Relaxed structures: In5PAs2Sb2

Films of In5PAs2Sb2 with (100) faces were cut to different thicknesses. Each has the bulk's composition, and bare surfaces. Indices refer to the conventional cell of the ordered crystal (I-4m2). The in-plane lattice was held at the bulk's, and all atoms relaxed.

In5PAs2Sb2 (I-4m2), relaxed in PBEsol (Quantum ESPRESSO):
{"group": "I-4m2", "cell": {"a": 4.413, "c": 30.815}, "sites": [["As", "4e", 0, 0, 0.4079], ["In", "2c", 0, 0.5, 0.25], ["In", "4f", 0, 0.5, 0.0443], ["In", "4f", 0, 0.5, 0.64], ["P", "2a", 0, 0, 0], ["Sb", "4e", 0, 0, 0.1951]]}

The (100) surface of In5PAs2Sb2 (I-4m2), 4.4 Å film, relaxed in r2SCAN (VASP):
20
Lattice="4.4328 0 0 0 31.0339 0 0 0 15.2088" pbc="T T F"
Sb 2.216 21.605 5.826
Sb 2.216 8.907 5.872
As 2.216 3.084 6.322
As 2.216 27.509 6.434
P 2.216 15.301 6.772
In 0 20.405 7.035
In 0 1.919 7.169
In 0 7.872 7.234
In 0 14.257 7.53
In 0 26.551 7.522
In 2.216 11.034 7.687
In 2.216 29.774 7.679
In 2.216 17.436 8.039
In 2.216 23.389 7.975
In 2.216 4.888 8.174
P 0 30.818 8.437
As 0 11.992 8.775
As 0 18.6 8.887
Sb 0 24.424 9.337
Sb 0 6.088 9.383

The (100) surface of In5PAs2Sb2 (I-4m2), 4.4 Å film, relaxed in PBEsol (Quantum ESPRESSO):
20
Lattice="4.4135 0 0 0 30.8147 0 0 0 15.2088" pbc="T T F"
Sb 2.207 21.44 5.835
Sb 2.207 8.849 5.882
As 2.207 3.047 6.301
As 2.207 27.323 6.41
P 2.207 15.191 6.728
In 0 20.265 7.064
In 0 1.898 7.184
In 0 7.827 7.249
In 0 14.159 7.516
In 0 26.371 7.514
In 2.207 10.963 7.695
In 2.207 29.566 7.693
In 2.207 17.306 8.025
In 2.207 23.234 7.96
In 2.207 4.857 8.145
P 0 30.598 8.481
As 0 11.916 8.799
As 0 18.455 8.908
Sb 0 24.256 9.327
Sb 0 6.033 9.374

The (100) surface of In5PAs2Sb2 (I-4m2), 6.6 Å film, relaxed in r2SCAN (VASP):
30
Lattice="4.4328 0 0 0 31.0339 0 0 0 17.4177" pbc="T T F"
Sb 2.216 9.54 6.106
Sb 2.216 21.632 6.113
As 2.216 2.9 6.301
As 2.216 28.185 6.294
P 2.216 15.511 6.403
In 0 1.608 6.935
In 0 8.034 6.854
In 0 14.304 6.922
In 0 20.148 6.898
In 0 26.864 6.871
In 2.216 4.111 8.709
Sb 0 5.893 8.709
In 2.216 10.79 8.709
As 0 12.337 8.709
In 2.216 16.701 8.709
As 0 18.229 8.709
In 2.216 22.901 8.709
Sb 0 24.689 8.709
In 2.216 29.369 8.709
P 0 30.794 8.709
In 0 1.608 10.483
In 0 14.304 10.496
In 0 20.148 10.52
In 0 26.864 10.547
In 0 8.034 10.564
P 2.216 15.511 11.015
As 2.216 2.9 11.116
As 2.216 28.185 11.124
Sb 2.216 9.54 11.311
Sb 2.216 21.632 11.304

The (100) surface of In5PAs2Sb2 (I-4m2), 6.6 Å film, relaxed in PBEsol (Quantum ESPRESSO):
30
Lattice="4.4135 0 0 0 30.8147 0 0 0 17.4177" pbc="T T F"
Sb 2.207 9.473 6.116
Sb 2.207 21.491 6.122
As 2.207 2.893 6.296
As 2.207 27.999 6.292
P 2.207 15.412 6.398
In 0 7.978 6.879
In 0 14.208 6.941
In 0 20.018 6.92
In 0 26.681 6.896
In 0 1.605 6.955
In 2.207 4.06 8.709
Sb 0 5.836 8.709
In 2.207 10.688 8.709
As 0 12.234 8.709
In 2.207 16.559 8.709
As 0 18.088 8.709
In 2.207 22.722 8.709
Sb 0 24.505 8.709
In 2.207 29.149 8.709
P 0 30.568 8.709
In 0 1.605 10.463
In 0 7.978 10.538
In 0 14.208 10.477
In 0 20.018 10.497
In 0 26.681 10.522
P 2.207 15.412 11.02
As 2.207 2.893 11.121
As 2.207 27.999 11.126
Sb 2.207 9.473 11.302
Sb 2.207 21.491 11.296

The (100) surface of In5PAs2Sb2 (I-4m2), 8.8 Å film, relaxed in r2SCAN (VASP):
40
Lattice="4.4328 0 0 0 31.0339 0 0 0 19.6265" pbc="T T F"
Sb 2.216 9.543 6.018
Sb 2.216 21.546 6.034
As 2.216 2.819 6.279
As 2.216 28.266 6.293
P 2.216 15.536 6.43
In 0 8.118 6.928
In 0 26.984 6.958
In 0 1.632 7.105
In 0 14.38 7.06
In 0 20.199 7.057
In 2.216 23.061 8.441
In 2.216 4.273 8.496
In 2.216 10.887 8.53
In 2.216 16.831 8.635
Sb 0 24.786 8.708
In 2.216 29.458 8.664
Sb 0 5.994 8.751
As 0 12.385 8.762
As 0 18.316 8.862
P 0 30.842 8.859
As 2.216 2.799 10.765
P 2.216 15.325 10.767
Sb 2.216 9.269 10.919
Sb 2.216 21.51 10.875
As 2.216 27.902 10.865
In 0 1.314 10.992
In 0 13.941 10.962
In 0 19.79 11.13
In 0 26.404 11.096
In 0 7.544 11.186
In 2.216 17.149 12.522
In 2.216 4.682 12.569
In 2.216 29.897 12.566
In 2.216 11.467 12.668
In 2.216 23.635 12.699
P 0 0.019 13.197
As 0 12.749 13.334
As 0 18.336 13.348
Sb 0 6.029 13.593
Sb 0 25.06 13.609

The (100) surface of In5PAs2Sb2 (I-4m2), 8.8 Å film, relaxed in PBEsol (Quantum ESPRESSO):
40
Lattice="4.4135 0 0 0 30.8147 0 0 0 19.6265" pbc="T T F"
Sb 2.207 9.465 6.025
Sb 2.207 21.4 6.04
As 2.207 2.8 6.277
As 2.207 28.07 6.302
P 2.207 15.437 6.427
In 0 8.065 6.965
In 0 26.796 7
In 0 1.627 7.138
In 0 14.291 7.084
In 0 20.076 7.089
In 2.207 22.894 8.437
In 2.207 4.242 8.492
In 2.207 10.797 8.523
In 2.207 16.71 8.635
Sb 0 24.602 8.731
In 2.207 29.244 8.674
Sb 0 5.947 8.775
As 0 12.286 8.764
As 0 18.187 8.878
P 0 30.616 8.876
As 2.207 2.78 10.748
P 2.207 15.208 10.751
Sb 2.207 9.195 10.895
Sb 2.207 21.355 10.851
As 2.207 27.694 10.862
In 0 1.303 10.992
In 0 13.837 10.953
In 0 19.649 11.135
In 0 26.205 11.103
In 0 7.487 11.189
In 2.207 4.669 12.538
In 2.207 17.034 12.489
In 2.207 29.698 12.542
In 2.207 11.389 12.627
In 2.207 23.472 12.661
P 0 0.03 13.199
As 0 12.662 13.324
As 0 18.207 13.349
Sb 0 5.993 13.586
Sb 0 24.873 13.601
